Computed properties of YGa3Al2N6 (C222)

This crystal was built from InGa3Al2N6 (C222; itself made from AlN by substitution) by replacing In by Y.

We optimised the atoms and lattice with plane-wave r2SCAN in VASP, keeping the symmetry. We then ran the hybrid HSE06 (VASP) on the result. For comparison we relaxed it with PBEsol (VASP) and the machine-learned potential PET-OMAD-S.

Computing times, on virtual CPUs of a shared Intel Xeon server
Method | k-points | One run
r2SCAN (VASP) | 6×6×6 | 2.9 min on 4 CPUs
PBEsol (VASP) | 6×6×6 | 2.5 min on 2 CPUs
mBJ (VASP) | 6×6×6 | 5.2 min on 2 CPUs
TASK (VASP) | 6×6×6 | 7.8 min on 2 CPUs
RS-DDH (VASP) | 4×4×3 | 12 min on 16 CPUs
HSE06 (VASP) | 4×4×3 | 13 min on 16 CPUs
PET-OMAD-S | n/a | under 1 s on 1 CPU
One run is the wall time to compute the 12-atom cell from scratch, at fixed geometry with those k-points, plus any analysis of its bands, orbitals and charges, which differs between methods. One run of RS-DDH (VASP) leaves out the run for its permittivity.

Property | Method and value
Band gap (eV) | r2SCAN gives 2.52, HSE06 gives 3.33, PBEsol gives 2.04
Formation energy (eV/atom) | r2SCAN gives −1.071, PBEsol gives −0.972, PET-OMAD-S gives −0.969
Volume per atom (Å³) | r2SCAN gives 12.06, PBEsol gives 12.00, PET-OMAD-S gives 12.02
Mean static permittivity | PBEsol gives 10.8
Bulk modulus (GPa) | r2SCAN gives 179, PBEsol gives 173, PET-OMAD-S gives 169
Harmonic-mean electron mass (m_e) | r2SCAN gives 0.253, PBEsol gives 0.239
Mean electronic permittivity | PBEsol gives 5.92
Shear modulus (GPa) | r2SCAN gives 75, PBEsol gives 70, PET-OMAD-S gives 67

In r2SCAN the gap is indirect; the valence edge is mainly N p.

At 0 K, PBEsol finds no imaginary vibration at the zone centre.

data_YGa3Al2N6
_symmetry_space_group_name_H-M 'C222'
_symmetry_Int_Tables_number 21
_cell_length_a 4.561
_cell_length_b 13.789
_cell_length_c 4.603
_cell_angle_alpha 90
_cell_angle_beta 90
_cell_angle_gamma 90
loop_
_atom_site_label
_atom_site_fract_x
_atom_site_fract_y
_atom_site_fract_z
N1 0.25 0.25 0.2465
N2 0.263 0.5949 0.2215
Al1 0 0.3267 0
Ga1 0 0.1711 0.5
Ga2 0 0 0
Y1 0 0.5 0.5

Y has 4 N at 2.19 Å; Al has 4 N at 1.91 to 1.93 Å; Ga has 4 N at 1.96 to 1.98 Å.